Relaxed structures: Ca4PAsBr2

One point defect at a time was put into Ca4PAsBr2: Br-on-P antisite; Ca vacancy (next to 1 As, 3 Br and 2 P); He interstitial. The perfect cell has 32 atoms. Its lattice was held, and the atoms relaxed.

A neutral Br-on-P antisite in Ca4PAsBr2 (P2/m), 32-atom cell, relaxed in r2SCAN (VASP):
{"group": "C2/m", "cell": {"a": 14.807, "b": 17.095, "c": 8.594, "beta": 125.05}, "sites": [["As", "8j", 0.2475, 0.1244, 0.9983], ["Br", "2a", 0, 0, 0], ["Br", "2c", 0, 0, 0.5], ["Br", "2d", 0, 0.5, 0.5], ["Br", "4h", 0, 0.2541, 0.5], ["Br", "8j", 0.2455, 0.1227, 0.4923], ["Ca", "4i", 0.2342, 0.5, 0.2098], ["Ca", "4i", 0.2481, 0.5, 0.7781], ["Ca", "8j", 0.0134, 0.1359, 0.7776], ["Ca", "8j", 0.0134, 0.3757, 0.7972], ["Ca", "8j", 0.2335, 0.2499, 0.2082], ["P", "2b", 0, 0.5, 0], ["P", "4g", 0, 0.2489, 0]]}

A neutral Br-on-P antisite in Ca4PAsBr2 (P2/m), 32-atom cell, relaxed in PBEsol (GPAW):
{"group": "C2/m", "cell": {"a": 14.642, "b": 16.907, "c": 8.489, "beta": 125.09}, "sites": [["As", "8j", 0.2476, 0.1245, 0.9985], ["Br", "2a", 0, 0, 0], ["Br", "2c", 0, 0, 0.5], ["Br", "2d", 0, 0.5, 0.5], ["Br", "4h", 0, 0.2542, 0.5], ["Br", "8j", 0.2458, 0.1228, 0.4926], ["Ca", "4i", 0.2347, 0.5, 0.2114], ["Ca", "4i", 0.2482, 0.5, 0.7767], ["Ca", "8j", 0.0126, 0.3757, 0.7952], ["Ca", "8j", 0.0128, 0.1356, 0.7764], ["Ca", "8j", 0.2341, 0.25, 0.2103], ["P", "2b", 0, 0.5, 0], ["P", "4g", 0, 0.2489, 0]]}

A neutral Ca vacancy (next to 1 As, 3 Br and 2 P) in Ca4PAsBr2 (P2/m), 32-atom cell, spin-polarized, relaxed in r2SCAN (VASP):
31
Lattice="4.9359 0 7.0351 -7.4036 8.5477 0.0011 -7.4036 -8.5477 0.0011" pbc="T T T"
P -3.708 -2.143 0.048
As 0.004 0 0.018
P -3.708 2.143 0.048
Ca -6.14 -6.432 1.493
Ca -9.879 -4.249 1.498
Ca -6.157 -2.158 1.476
Ca -9.91 0 1.46
Ca -2.481 0 1.509
Ca -6.157 2.158 1.476
Ca -9.879 4.249 1.498
Ca -6.14 6.432 1.493
Br -4.964 -4.307 3.523
Br -1.329 -2.288 3.474
Br -8.612 -2.113 3.515
Br -12.185 0 3.462
Br -4.948 0 3.522
Br -8.612 2.113 3.515
Br -1.329 2.288 3.474
Br -4.964 4.307 3.523
Ca -3.687 -2.167 5.532
Ca -3.687 2.167 5.532
Ca -3.76 -6.469 5.56
Ca 0.001 -4.248 5.565
Ca -7.369 0 5.593
Ca 0.001 4.248 5.565
Ca -3.76 6.469 5.56
As -2.485 -4.31 7.032
P -6.145 -2.148 7.021
As -2.413 0 7.011
P -6.145 2.148 7.021
As -2.485 4.31 7.032

A neutral Ca vacancy (next to 1 As, 3 Br and 2 P) in Ca4PAsBr2 (P2/m), 32-atom cell, spin-polarized, relaxed in PBEsol (GPAW):
31
Lattice="4.8805 0 6.9456 -7.3208 8.4535 0.0012 -7.3208 -8.4535 0.0012" pbc="T T T"
P -3.665 -2.133 0.043
As -0.001 0 0.013
P -3.665 2.133 0.043
Ca -6.072 -6.366 1.493
Ca -9.778 -4.208 1.497
Ca -6.077 -2.131 1.469
Ca -9.784 0 1.456
Ca -2.474 0 1.484
Ca -6.077 2.131 1.469
Ca -9.778 4.208 1.497
Ca -6.072 6.366 1.493
Br -1.305 -2.259 3.434
Br -12.056 0 3.415
Br -1.305 2.259 3.434
Br -4.908 -4.258 3.482
Br -8.515 -2.09 3.475
Br -4.897 0 3.476
Br -8.515 2.09 3.475
Br -4.908 4.258 3.482
Ca -3.648 -2.141 5.446
Ca -3.648 2.141 5.446
Ca -3.733 -6.395 5.473
Ca 0.01 -4.199 5.485
Ca -7.29 0 5.506
Ca 0.01 4.199 5.485
Ca -3.733 6.395 5.473
As -2.457 -4.266 6.946
P -6.078 -2.117 6.934
As -2.372 0 6.902
P -6.078 2.117 6.934
As -2.457 4.266 6.946

A neutral He interstitial in Ca4PAsBr2 (P2/m), 32-atom cell, relaxed in r2SCAN (VASP):
33
Lattice="4.9359 0 7.0351 -7.4036 8.5477 0.0011 -7.4036 -8.5477 0.0011" pbc="T T T"
P -11.098 -2.137 0.049
Ca -6.152 -6.399 1.427
Ca -9.878 -4.313 1.429
Ca -6.137 -2.137 1.427
Ca -9.878 0.039 1.429
Ca -2.504 0.006 1.429
Ca -6.152 2.125 1.427
Ca -9.908 4.268 1.43
Ca -6.178 6.411 1.437
He -3.641 6.411 3.224
Br -5.059 -8.375 3.504
Br -4.911 -4.261 3.498
Br -8.352 -2.137 3.526
Br -1.229 -2.137 3.489
Br -4.911 -0.013 3.498
Br -8.66 2.115 3.493
Br -1.257 2.159 3.491
Br -5.059 4.101 3.504
Ca -3.744 -6.405 5.545
Ca -3.744 2.131 5.545
Ca 0.021 -4.285 5.562
Ca -3.749 -2.137 5.568
Ca -7.359 -0.018 5.587
Ca 0.021 0.012 5.562
Ca 0.045 4.292 5.586
Ca -3.752 6.411 5.616
As -2.471 -4.273 7
P 1.229 -2.137 7.007
As -9.88 0.003 7.001
As -2.471 -0.001 7
P -6.174 2.137 7.02
P 1.229 2.137 7.019
As -2.476 4.271 7

A neutral He interstitial in Ca4PAsBr2 (P2/m), 32-atom cell, relaxed in PBEsol (GPAW):
33
Lattice="4.8805 0 6.9456 -7.3208 8.4535 0.0012 -7.3208 -8.4535 0.0012" pbc="T T T"
P -10.974 -2.113 0.046
Ca -6.082 -6.324 1.422
Ca -9.77 -4.266 1.421
Ca -6.065 -2.113 1.42
Ca -9.77 0.039 1.421
Ca -2.477 0.005 1.424
Ca -6.082 2.098 1.422
Ca -9.797 4.221 1.425
Ca -6.108 6.34 1.432
He -3.603 6.34 3.159
Br -1.216 -2.113 3.446
Br -1.241 2.135 3.45
Br -5.002 -8.28 3.459
Br -4.859 -4.215 3.453
Br -8.259 -2.113 3.482
Br -4.859 -0.012 3.453
Br -8.562 2.092 3.451
Br -5.002 4.054 3.459
Ca -3.703 -6.334 5.463
Ca 0.022 -4.237 5.481
Ca -3.711 -2.113 5.483
Ca -7.275 -0.016 5.507
Ca 0.022 0.01 5.481
Ca -3.703 2.108 5.463
Ca 0.046 4.243 5.506
Ca -3.708 6.34 5.537
As -2.445 -4.224 6.91
P 1.216 -2.113 6.919
As -9.768 0.005 6.916
As -2.445 -0.003 6.91
P -6.105 2.115 6.932
P 1.216 2.112 6.931
As -2.447 4.222 6.915
